Relaxed structures: CdZn3S2Se2

One point defect at a time was put into CdZn3S2Se2: Zn vacancy (site 1 of 3); Se vacancy (next to 3 Cd and 1 Zn). The perfect cell has 32 atoms. Its lattice was held, and the atoms relaxed.

CdZn3S2Se2 (P3m1), relaxed in PBEsol (VASP):
{"group": "P3m1", "cell": {"a": 3.946, "c": 13.109}, "sites": [["Cd", "1a", 0, 0, 0.7605], ["S", "1a", 0, 0, 0.9518], ["S", "1c", "2/3", "1/3", 0.4327], ["Se", "1b", "1/3", "2/3", 0.1903], ["Se", "1b", "1/3", "2/3", 0.6702], ["Zn", "1b", "1/3", "2/3", 0.0042], ["Zn", "1b", "1/3", "2/3", 0.4847], ["Zn", "1c", "2/3", "1/3", 0.2556]]}

A neutral Zn vacancy (site 1 of 3) in CdZn3S2Se2 (P3m1), 32-atom cell, spin-polarized, relaxed in PBEsol (VASP):
{"group": "P3m1", "cell": {"a": 7.892, "c": 13.109}, "sites": [["Cd", "1c", "2/3", "1/3", 0.7641], ["Cd", "3d", 0.1664, 0.3328, 0.7625], ["S", "1a", 0, 0, 0.4253], ["S", "1c", "2/3", "1/3", 0.9539], ["S", "3d", 0.1665, 0.3331, 0.9528], ["S", "3d", 0.5008, 0.0016, 0.4319], ["Se", "1b", "1/3", "2/3", 0.192], ["Se", "1b", "1/3", "2/3", 0.6685], ["Se", "3d", 0.3176, 0.1588, 0.1938], ["Se", "3d", 0.3346, 0.1673, 0.6692], ["Zn", "1b", "1/3", "2/3", 0.0059], ["Zn", "1b", "1/3", "2/3", 0.4782], ["Zn", "3d", 0.321, 0.1605, 0.4787], ["Zn", "3d", 0.3344, 0.1672, 0.0101], ["Zn", "3d", 0.5039, 0.0078, 0.2531]]}

A neutral Se vacancy (next to 3 Cd and 1 Zn) in CdZn3S2Se2 (P3m1), 32-atom cell, relaxed in PBEsol (VASP):
{"group": "P3m1", "cell": {"a": 7.892, "c": 13.109}, "sites": [["Cd", "1b", "1/3", "2/3", 0.7511], ["Cd", "3d", 0.2536, 0.1268, 0.7529], ["S", "1b", "1/3", "2/3", 0.9474], ["S", "1c", "2/3", "1/3", 0.4346], ["S", "3d", 0.169, 0.3381, 0.4377], ["S", "3d", 0.3288, 0.1644, 0.9498], ["Se", "1a", 0, 0, 0.1983], ["Se", "3d", 0.5005, 0.001, 0.1888], ["Se", "3d", 0.5101, 0.0201, 0.6816], ["Zn", "1a", 0, 0, 0.0086], ["Zn", "1a", 0, 0, 0.4447], ["Zn", "1c", "2/3", "1/3", 0.2564], ["Zn", "3d", 0.1703, 0.3406, 0.2566], ["Zn", "3d", 0.5001, 0.0002, 0.9985], ["Zn", "3d", 0.5034, 0.0067, 0.497]]}
